Relaxed structures: IrN2

In IrN2, one Ir atom in 12 was replaced by Si or Ta. All runs used one cell of 36 atoms, in which the atoms and the lattice relaxed.

Ta substituting for Ir in IrN2 (P21/c), 1 in 12, relaxed in r2SCAN:
36
Lattice="4.8393 4.8949 0.0082 1.5418 -4.9158 -4.6403 -3.3621 4.9385 -4.6719" pbc="T T T"
N -0.484 2.078 -8.587
Ir -1.012 0.017 -8.297
Ir 1.469 2.476 -7.997
N 3.469 2.936 -7.885
N 0.926 4.513 -7.725
N -1.19 0.313 -6.207
N 3.625 0.422 -6.225
N 1.06 2.006 -6.042
Ta -1.819 2.25 -6.038
N 1.021 7.008 -6.029
Ir 3.061 2.439 -5.937
Ir 0.75 -0.012 -5.673
Ir 0.727 4.951 -5.688
N 2.729 -0.48 -5.568
N 2.709 4.359 -5.558
N -2.126 4.452 -5.582
N 0.208 -2.035 -5.406
N 0.181 2.927 -5.398
N 2.826 2.031 -3.905
N 2.81 6.978 -3.892
N 0.319 0.489 -3.722
N 5.168 0.473 -3.722
N 0.302 5.416 -3.728
Ir 2.312 0.014 -3.611
Ir 2.298 4.909 -3.622
Ir -0.056 2.472 -3.371
Ir 4.786 2.462 -3.384
N 1.941 2.935 -3.261
N 1.973 -1.95 -3.24
N -0.591 4.502 -3.085
N 4.26 4.478 -3.068
N 2.107 0.437 -1.566
N -0.449 1.981 -1.416
Ir 1.535 2.468 -1.307
Ir 4.04 4.905 -1.02
N 3.455 2.897 -0.711

Ta substituting for Ir in IrN2 (P21/c), 1 in 12, relaxed in PBEsol:
36
Lattice="4.819 4.8673 0.001 1.5477 -4.8934 -4.6205 -3.3471 4.9166 -4.6434" pbc="T T T"
N -0.473 2.07 -8.543
Ir -0.996 0.021 -8.249
Ir 1.473 2.464 -7.962
N 3.466 2.923 -7.848
N 0.931 4.488 -7.689
N -1.172 0.293 -6.175
N 3.624 0.418 -6.2
N 1.062 1.994 -6.014
Ta -1.806 2.224 -6
N 1.012 6.974 -6.003
Ir 3.059 2.418 -5.908
Ir 0.732 4.929 -5.668
Ir 0.755 -0.015 -5.649
N 2.729 -0.484 -5.545
N 2.708 4.322 -5.535
N -2.113 4.43 -5.549
N 0.219 -2.025 -5.379
N 0.189 2.916 -5.374
N 2.823 2.017 -3.887
N 2.799 6.946 -3.871
N 0.325 0.491 -3.706
N 5.157 0.471 -3.711
N 0.304 5.395 -3.713
Ir 2.313 0.013 -3.593
Ir 2.296 4.887 -3.607
Ir 4.773 2.449 -3.374
Ir -0.055 2.463 -3.36
N 1.974 -1.941 -3.229
N 1.937 2.923 -3.249
N -0.587 4.48 -3.072
N 4.249 4.452 -3.059
N 2.1 0.436 -1.56
N -0.447 1.969 -1.41
Ir 1.529 2.454 -1.303
Ir 4.024 4.878 -1.023
N 3.44 2.884 -0.714

Ta substituting for Ir in IrN2 (P21/c), 1 in 12, relaxed in r2SCAN+D3(BJ)-ATM+SOC:
36
Lattice="4.8358 4.888 0.0089 1.5394 -4.9082 -4.6359 -3.3592 4.9304 -4.6676" pbc="T T T"
N -0.483 2.073 -8.578
Ir -1.011 0.017 -8.288
Ir 1.467 2.472 -7.99
N 3.466 2.933 -7.877
N 0.924 4.506 -7.717
N -1.19 0.314 -6.202
N 3.622 0.421 -6.218
N 1.058 2.001 -6.037
Ta -1.817 2.25 -6.032
N 1.02 6.994 -6.023
Ir 3.058 2.434 -5.93
Ir 0.748 -0.012 -5.669
Ir 0.725 4.942 -5.683
N 2.727 -0.481 -5.563
N -2.124 4.443 -5.576
N 2.707 4.353 -5.552
N 0.207 -2.032 -5.4
N 0.179 2.922 -5.393
N 2.825 2.028 -3.9
N 2.809 6.967 -3.888
N 0.318 0.489 -3.719
N 5.163 0.474 -3.717
N 0.301 5.409 -3.725
Ir 2.311 0.014 -3.607
Ir 2.297 4.904 -3.617
Ir -0.056 2.469 -3.368
Ir 4.782 2.459 -3.38
N 1.939 2.932 -3.257
N 1.972 -1.946 -3.237
N -0.591 4.496 -3.082
N 4.257 4.472 -3.064
N 2.105 0.435 -1.564
N -0.449 1.977 -1.415
Ir 1.534 2.462 -1.305
Ir 4.037 4.897 -1.019
N 3.452 2.893 -0.71

Ta substituting for Ir in IrN2 (P21/c), 1 in 12, relaxed in HSE06:
36
Lattice="4.8065 4.8709 0.0108 1.5269 -4.8897 -4.6098 -3.3386 4.9111 -4.643" pbc="T T T"
N -0.484 2.067 -8.534
Ir -1.012 0.017 -8.243
Ir 1.457 2.463 -7.943
N 3.439 2.919 -7.83
N 0.918 4.491 -7.672
N -1.186 0.305 -6.169
N 3.595 0.417 -6.186
N 1.054 1.999 -6.002
Ta -1.8 2.239 -6
N 1.019 6.972 -5.988
Ir 3.034 2.426 -5.901
Ir 0.745 -0.013 -5.634
Ir 0.722 4.923 -5.649
N 2.706 -0.472 -5.53
N 2.683 4.343 -5.52
N -2.117 4.436 -5.546
N 0.201 -2.024 -5.373
N 0.184 2.912 -5.358
N 2.802 2.022 -3.882
N 2.792 6.941 -3.863
N 0.317 0.481 -3.698
N 5.131 0.469 -3.696
N 0.301 5.381 -3.703
Ir 2.293 0.014 -3.59
Ir 2.278 4.884 -3.6
Ir 4.749 2.451 -3.363
Ir -0.052 2.459 -3.342
N 1.955 -1.941 -3.224
N 1.924 2.917 -3.238
N -0.585 4.48 -3.062
N 4.23 4.457 -3.046
N 2.09 0.435 -1.557
N -0.445 1.975 -1.408
Ir 1.523 2.454 -1.299
Ir 4.014 4.88 -1.009
N 3.433 2.882 -0.702
